Relaxed structures: RuPt2Au

In RuPt2Au, every Au atom was replaced by Li, Ag or Cd. Each began in the structure of RuPt2Au, and the atoms and the lattice relaxed within its symmetry.

RuPt2Au (P4/mmm), relaxed in PBEsol (our DFT code):
{"group": "P4/mmm", "cell": {"a": 2.756, "c": 7.945}, "sites": [["Au", "1b", 0, 0, 0.5], ["Pt", "2h", 0.5, 0.5, 0.2306], ["Ru", "1a", 0, 0, 0]]}

RuPt2Au (P4/mmm), relaxed in optPBE-vdW (VASP):
{"group": "P4/mmm", "cell": {"a": 2.807, "c": 8.105}, "sites": [["Au", "1b", 0, 0, 0.5], ["Pt", "2h", 0.5, 0.5, 0.229], ["Ru", "1a", 0, 0, 0]]}

RuPt2Au (P4/mmm), relaxed in LAK (VASP):
{"group": "P4/mmm", "cell": {"a": 2.819, "c": 8.208}, "sites": [["Au", "1b", 0, 0, 0.5], ["Pt", "2h", 0.5, 0.5, 0.2253], ["Ru", "1a", 0, 0, 0]]}

RuPt2Li (P4/mmm), relaxed in PBEsol (our DFT code):
{"group": "P4/mmm", "cell": {"a": 2.702, "c": 7.677}, "sites": [["Li", "1b", 0, 0, 0.5], ["Pt", "2h", 0.5, 0.5, 0.2442], ["Ru", "1a", 0, 0, 0]]}

RuPt2Li (P4/mmm), relaxed in optPBE-vdW (VASP):
{"group": "P4/mmm", "cell": {"a": 2.751, "c": 7.723}, "sites": [["Li", "1b", 0, 0, 0.5], ["Pt", "2h", 0.5, 0.5, 0.2474], ["Ru", "1a", 0, 0, 0]]}

RuPt2Li (P4/mmm), relaxed in LAK (VASP):
{"group": "P4/mmm", "cell": {"a": 2.755, "c": 7.74}, "sites": [["Li", "1b", 0, 0, 0.5], ["Pt", "2h", 0.5, 0.5, 0.2475], ["Ru", "1a", 0, 0, 0]]}

RuPt2Ag (P4/mmm), relaxed in PBEsol (our DFT code):
{"group": "P4/mmm", "cell": {"a": 2.738, "c": 7.981}, "sites": [["Ag", "1b", 0, 0, 0.5], ["Pt", "2h", 0.5, 0.5, 0.231], ["Ru", "1a", 0, 0, 0]]}

RuPt2Ag (P4/mmm), relaxed in optPBE-vdW (VASP):
{"group": "P4/mmm", "cell": {"a": 2.789, "c": 8.147}, "sites": [["Ag", "1b", 0, 0, 0.5], ["Pt", "2h", 0.5, 0.5, 0.2296], ["Ru", "1a", 0, 0, 0]]}

RuPt2Ag (P4/mmm), relaxed in LAK (VASP):
{"group": "P4/mmm", "cell": {"a": 2.802, "c": 8.27}, "sites": [["Ag", "1b", 0, 0, 0.5], ["Pt", "2h", 0.5, 0.5, 0.2256], ["Ru", "1a", 0, 0, 0]]}

RuPt2Cd (P4/mmm), relaxed in PBEsol (our DFT code) (doubtful: two programs disagree under PBEsol):
{"group": "P4/mmm", "cell": {"a": 2.769, "c": 8.024}, "sites": [["Cd", "1b", 0, 0, 0.5], ["Pt", "2h", 0.5, 0.5, 0.2307], ["Ru", "1a", 0, 0, 0]]}

RuPt2Cd (P4/mmm), relaxed in optPBE-vdW (VASP):
{"group": "P4/mmm", "cell": {"a": 2.825, "c": 8.16}, "sites": [["Cd", "1b", 0, 0, 0.5], ["Pt", "2h", 0.5, 0.5, 0.2297], ["Ru", "1a", 0, 0, 0]]}

RuPt2Cd (P4/mmm), relaxed in LAK (VASP):
{"group": "P4/mmm", "cell": {"a": 2.839, "c": 8.195}, "sites": [["Cd", "1b", 0, 0, 0.5], ["Pt", "2h", 0.5, 0.5, 0.229], ["Ru", "1a", 0, 0, 0]]}

RuPt2Li (P4/mmm), held on the lattice of RuPt2Au, relaxed in r2SCAN (our DFT code):
{"group": "P4/mmm", "cell": {"a": 2.772, "c": 8.016}, "sites": [["Li", "1b", 0, 0, 0.5], ["Pt", "2h", 0.5, 0.5, 0.233], ["Ru", "1a", 0, 0, 0]]}

RuPt2Li (P4/mmm), held on the lattice of RuPt2Au, relaxed in PBEsol (our DFT code):
{"group": "P4/mmm", "cell": {"a": 2.756, "c": 7.945}, "sites": [["Li", "1b", 0, 0, 0.5], ["Pt", "2h", 0.5, 0.5, 0.2335], ["Ru", "1a", 0, 0, 0]]}

RuPt2Li (P4/mmm), held on the lattice of RuPt2Au, relaxed in optPBE-vdW (VASP):
{"group": "P4/mmm", "cell": {"a": 2.807, "c": 8.105}, "sites": [["Li", "1b", 0, 0, 0.5], ["Pt", "2h", 0.5, 0.5, 0.2344], ["Ru", "1a", 0, 0, 0]]}

RuPt2Li (P4/mmm), held on the lattice of RuPt2Au, relaxed in LAK (VASP):
{"group": "P4/mmm", "cell": {"a": 2.819, "c": 8.209}, "sites": [["Li", "1b", 0, 0, 0.5], ["Pt", "2h", 0.5, 0.5, 0.2317], ["Ru", "1a", 0, 0, 0]]}
